Relaxed structures: Li3SrTa4O12

In Li3SrTa4O12, one Li atom in 6 was replaced by Cu, Zn or Au. All runs used one cell of 40 atoms, in which the atoms and the lattice relaxed.

Li3SrTa4O12 (Im-3), relaxed in r2SCAN:
{"group": "Im-3", "cell": {"a": 7.65}, "sites": [["Li", "6b", 0, 0, 0.5], ["O", "24g", 0, 0.1909, 0.2952], ["Sr", "2a", 0, 0, 0], ["Ta", "8c", 0.25, 0.25, 0.25]]}

Li3SrTa4O12 (Im-3), relaxed in PBEsol:
{"group": "Im-3", "cell": {"a": 7.634}, "sites": [["Li", "6b", 0, 0, 0.5], ["O", "24g", 0, 0.1903, 0.2953], ["Sr", "2a", 0, 0, 0], ["Ta", "8c", 0.25, 0.25, 0.25]]}

Li3SrTa4O12 (Im-3), relaxed in r2SCAN+D3(BJ)-ATM:
{"group": "Im-3", "cell": {"a": 7.63}, "sites": [["Li", "6b", 0, 0, 0.5], ["O", "24g", 0, 0.19, 0.2959], ["Sr", "2a", 0, 0, 0], ["Ta", "8c", 0.25, 0.25, 0.25]]}

Li3SrTa4O12 (Im-3), relaxed in HSE06:
{"group": "Im-3", "cell": {"a": 7.645}, "sites": [["Li", "6b", 0, 0, 0.5], ["O", "24g", 0, 0.192, 0.2944], ["Sr", "2a", 0, 0, 0], ["Ta", "8c", 0.25, 0.25, 0.25]]}

Cu substituting for Li in Li3SrTa4O12 (Im-3), 1 in 6, relaxed in r2SCAN:
{"group": "Pmmm", "cell": {"a": 7.641, "b": 7.66, "c": 7.667}, "sites": [["Cu", "1b", 0.5, 0, 0], ["Li", "1c", 0, 0, 0.5], ["Li", "1d", 0.5, 0, 0.5], ["Li", "1e", 0, 0.5, 0], ["Li", "1f", 0.5, 0.5, 0], ["Li", "1g", 0, 0.5, 0.5], ["O", "4u", 0, 0.2941, 0.1899], ["O", "4v", 0.5, 0.2082, 0.3126], ["O", "4w", 0.1914, 0, 0.295], ["O", "4x", 0.308, 0.5, 0.2057], ["O", "4y", 0.2972, 0.1918, 0], ["O", "4z", 0.2027, 0.3087, 0.5], ["Sr", "1a", 0, 0, 0], ["Sr", "1h", 0.5, 0.5, 0.5], ["Ta", "8A", 0.25, 0.2501, 0.2511]]}

Cu substituting for Li in Li3SrTa4O12 (Im-3), 1 in 6, relaxed in PBEsol:
{"group": "Pmmm", "cell": {"a": 7.62, "b": 7.644, "c": 7.648}, "sites": [["Cu", "1b", 0.5, 0, 0], ["Li", "1c", 0, 0, 0.5], ["Li", "1d", 0.5, 0, 0.5], ["Li", "1e", 0, 0.5, 0], ["Li", "1f", 0.5, 0.5, 0], ["Li", "1g", 0, 0.5, 0.5], ["O", "4u", 0, 0.2937, 0.1884], ["O", "4v", 0.5, 0.2084, 0.3141], ["O", "4w", 0.1907, 0, 0.2953], ["O", "4x", 0.3084, 0.5, 0.2053], ["O", "4y", 0.2992, 0.19, 0], ["O", "4z", 0.2021, 0.3093, 0.5], ["Sr", "1a", 0, 0, 0], ["Sr", "1h", 0.5, 0.5, 0.5], ["Ta", "8A", 0.2501, 0.2499, 0.251]]}

Cu substituting for Li in Li3SrTa4O12 (Im-3), 1 in 6, relaxed in r2SCAN+D3(BJ)-ATM:
{"group": "Pmmm", "cell": {"a": 7.623, "b": 7.641, "c": 7.649}, "sites": [["Cu", "1b", 0.5, 0, 0], ["Li", "1c", 0, 0, 0.5], ["Li", "1d", 0.5, 0, 0.5], ["Li", "1e", 0, 0.5, 0], ["Li", "1f", 0.5, 0.5, 0], ["Li", "1g", 0, 0.5, 0.5], ["O", "4u", 0, 0.2948, 0.1892], ["O", "4v", 0.5, 0.2074, 0.3133], ["O", "4w", 0.1905, 0, 0.2957], ["O", "4x", 0.309, 0.5, 0.2049], ["O", "4y", 0.2975, 0.1911, 0], ["O", "4z", 0.2021, 0.3097, 0.5], ["Sr", "1a", 0, 0, 0], ["Sr", "1h", 0.5, 0.5, 0.5], ["Ta", "8A", 0.25, 0.2501, 0.2511]]}

Cu substituting for Li in Li3SrTa4O12 (Im-3), 1 in 6, relaxed in HSE06:
{"group": "Pmmm", "cell": {"a": 7.643, "b": 7.662, "c": 7.672}, "sites": [["Cu", "1b", 0.5, 0, 0], ["Li", "1c", 0, 0, 0.5], ["Li", "1d", 0.5, 0, 0.5], ["Li", "1e", 0, 0.5, 0], ["Li", "1f", 0.5, 0.5, 0], ["Li", "1g", 0, 0.5, 0.5], ["O", "4u", 0, 0.294, 0.1924], ["O", "4v", 0.5, 0.2085, 0.311], ["O", "4w", 0.1927, 0, 0.2932], ["O", "4x", 0.3071, 0.5, 0.208], ["O", "4y", 0.293, 0.1962, 0], ["O", "4z", 0.2036, 0.3069, 0.5], ["Sr", "1a", 0, 0, 0], ["Sr", "1h", 0.5, 0.5, 0.5], ["Ta", "8A", 0.2499, 0.2502, 0.2512]]}

Zn substituting for Li in Li3SrTa4O12 (Im-3), 1 in 6, relaxed in r2SCAN:
{"group": "Pmmm", "cell": {"a": 7.638, "b": 7.649, "c": 7.683}, "sites": [["Li", "1c", 0, 0, 0.5], ["Li", "1d", 0.5, 0, 0.5], ["Li", "1e", 0, 0.5, 0], ["Li", "1f", 0.5, 0.5, 0], ["Li", "1g", 0, 0.5, 0.5], ["O", "4u", 0, 0.2944, 0.1877], ["O", "4v", 0.5, 0.2044, 0.3098], ["O", "4w", 0.1911, 0, 0.2954], ["O", "4x", 0.308, 0.5, 0.2043], ["O", "4y", 0.3039, 0.1847, 0], ["O", "4z", 0.2031, 0.3088, 0.5], ["Sr", "1a", 0, 0, 0], ["Sr", "1h", 0.5, 0.5, 0.5], ["Ta", "8A", 0.249, 0.2505, 0.2523], ["Zn", "1b", 0.5, 0, 0]]}

Zn substituting for Li in Li3SrTa4O12 (Im-3), 1 in 6, relaxed in PBEsol:
{"group": "Pmmm", "cell": {"a": 7.621, "b": 7.635, "c": 7.668}, "sites": [["Li", "1c", 0, 0, 0.5], ["Li", "1d", 0.5, 0, 0.5], ["Li", "1e", 0, 0.5, 0], ["Li", "1f", 0.5, 0.5, 0], ["Li", "1g", 0, 0.5, 0.5], ["O", "4u", 0, 0.2943, 0.1871], ["O", "4v", 0.5, 0.2046, 0.3106], ["O", "4w", 0.1907, 0, 0.2954], ["O", "4x", 0.3084, 0.5, 0.2044], ["O", "4y", 0.304, 0.1845, 0], ["O", "4z", 0.203, 0.3092, 0.5], ["Sr", "1a", 0, 0, 0], ["Sr", "1h", 0.5, 0.5, 0.5], ["Ta", "8A", 0.2491, 0.2505, 0.2523], ["Zn", "1b", 0.5, 0, 0]]}

Zn substituting for Li in Li3SrTa4O12 (Im-3), 1 in 6, relaxed in r2SCAN+D3(BJ)-ATM:
{"group": "Pmmm", "cell": {"a": 7.621, "b": 7.631, "c": 7.665}, "sites": [["Li", "1c", 0, 0, 0.5], ["Li", "1d", 0.5, 0, 0.5], ["Li", "1e", 0, 0.5, 0], ["Li", "1f", 0.5, 0.5, 0], ["Li", "1g", 0, 0.5, 0.5], ["O", "4u", 0, 0.2953, 0.1871], ["O", "4v", 0.5, 0.2036, 0.3103], ["O", "4w", 0.1902, 0, 0.296], ["O", "4x", 0.3089, 0.5, 0.2037], ["O", "4y", 0.304, 0.1844, 0], ["O", "4z", 0.2026, 0.3097, 0.5], ["Sr", "1a", 0, 0, 0], ["Sr", "1h", 0.5, 0.5, 0.5], ["Ta", "8A", 0.249, 0.2506, 0.2523], ["Zn", "1b", 0.5, 0, 0]]}

Zn substituting for Li in Li3SrTa4O12 (Im-3), 1 in 6, relaxed in HSE06:
{"group": "Pmmm", "cell": {"a": 7.635, "b": 7.645, "c": 7.678}, "sites": [["Li", "1c", 0, 0, 0.5], ["Li", "1d", 0.5, 0, 0.5], ["Li", "1e", 0, 0.5, 0], ["Li", "1f", 0.5, 0.5, 0], ["Li", "1g", 0, 0.5, 0.5], ["O", "4u", 0, 0.2937, 0.1889], ["O", "4v", 0.5, 0.205, 0.3086], ["O", "4w", 0.1923, 0, 0.2947], ["O", "4x", 0.3068, 0.5, 0.2051], ["O", "4y", 0.303, 0.1859, 0], ["O", "4z", 0.2038, 0.3077, 0.5], ["Sr", "1a", 0, 0, 0], ["Sr", "1h", 0.5, 0.5, 0.5], ["Ta", "8A", 0.249, 0.2505, 0.2523], ["Zn", "1b", 0.5, 0, 0]]}

Au substituting for Li in Li3SrTa4O12 (Im-3), 1 in 6, relaxed in r2SCAN:
{"group": "Pmmm", "cell": {"a": 7.69, "b": 7.707, "c": 7.745}, "sites": [["Au", "1b", 0.5, 0, 0], ["Li", "1c", 0, 0, 0.5], ["Li", "1d", 0.5, 0, 0.5], ["Li", "1e", 0, 0.5, 0], ["Li", "1f", 0.5, 0.5, 0], ["Li", "1g", 0, 0.5, 0.5], ["O", "4u", 0, 0.2959, 0.1981], ["O", "4v", 0.5, 0.2119, 0.3119], ["O", "4w", 0.1936, 0, 0.2911], ["O", "4x", 0.3076, 0.5, 0.2125], ["O", "4y", 0.2804, 0.2091, 0], ["O", "4z", 0.2031, 0.3061, 0.5], ["Sr", "1a", 0, 0, 0], ["Sr", "1h", 0.5, 0.5, 0.5], ["Ta", "8A", 0.249, 0.2516, 0.2533]]}

Au substituting for Li in Li3SrTa4O12 (Im-3), 1 in 6, relaxed in PBEsol:
{"group": "Pmmm", "cell": {"a": 7.665, "b": 7.685, "c": 7.729}, "sites": [["Au", "1b", 0.5, 0, 0], ["Li", "1c", 0, 0, 0.5], ["Li", "1d", 0.5, 0, 0.5], ["Li", "1e", 0, 0.5, 0], ["Li", "1f", 0.5, 0.5, 0], ["Li", "1g", 0, 0.5, 0.5], ["O", "4u", 0, 0.2959, 0.1964], ["O", "4v", 0.5, 0.2117, 0.3138], ["O", "4w", 0.1924, 0, 0.2917], ["O", "4x", 0.3083, 0.5, 0.2122], ["O", "4y", 0.2821, 0.2075, 0], ["O", "4z", 0.2023, 0.3068, 0.5], ["Sr", "1a", 0, 0, 0], ["Sr", "1h", 0.5, 0.5, 0.5], ["Ta", "8A", 0.2492, 0.2513, 0.2534]]}

Au substituting for Li in Li3SrTa4O12 (Im-3), 1 in 6, relaxed in r2SCAN+D3(BJ)-ATM:
{"group": "Pmmm", "cell": {"a": 7.673, "b": 7.686, "c": 7.727}, "sites": [["Au", "1b", 0.5, 0, 0], ["Li", "1c", 0, 0, 0.5], ["Li", "1d", 0.5, 0, 0.5], ["Li", "1e", 0, 0.5, 0], ["Li", "1f", 0.5, 0.5, 0], ["Li", "1g", 0, 0.5, 0.5], ["O", "4u", 0, 0.2968, 0.1974], ["O", "4v", 0.5, 0.2112, 0.3128], ["O", "4w", 0.1927, 0, 0.292], ["O", "4x", 0.3086, 0.5, 0.2117], ["O", "4y", 0.2806, 0.2084, 0], ["O", "4z", 0.2024, 0.3073, 0.5], ["Sr", "1a", 0, 0, 0], ["Sr", "1h", 0.5, 0.5, 0.5], ["Ta", "8A", 0.2489, 0.2517, 0.2534]]}

Au substituting for Li in Li3SrTa4O12 (Im-3), 1 in 6, relaxed in HSE06:
{"group": "Pmmm", "cell": {"a": 7.684, "b": 7.702, "c": 7.743}, "sites": [["Au", "1b", 0.5, 0, 0], ["Li", "1c", 0, 0, 0.5], ["Li", "1d", 0.5, 0, 0.5], ["Li", "1e", 0, 0.5, 0], ["Li", "1f", 0.5, 0.5, 0], ["Li", "1g", 0, 0.5, 0.5], ["O", "4u", 0, 0.2957, 0.1995], ["O", "4v", 0.5, 0.2118, 0.3107], ["O", "4w", 0.1945, 0, 0.2895], ["O", "4x", 0.3068, 0.5, 0.2145], ["O", "4y", 0.2792, 0.2112, 0], ["O", "4z", 0.2038, 0.304, 0.5], ["Sr", "1a", 0, 0, 0], ["Sr", "1h", 0.5, 0.5, 0.5], ["Ta", "8A", 0.249, 0.2516, 0.2532]]}
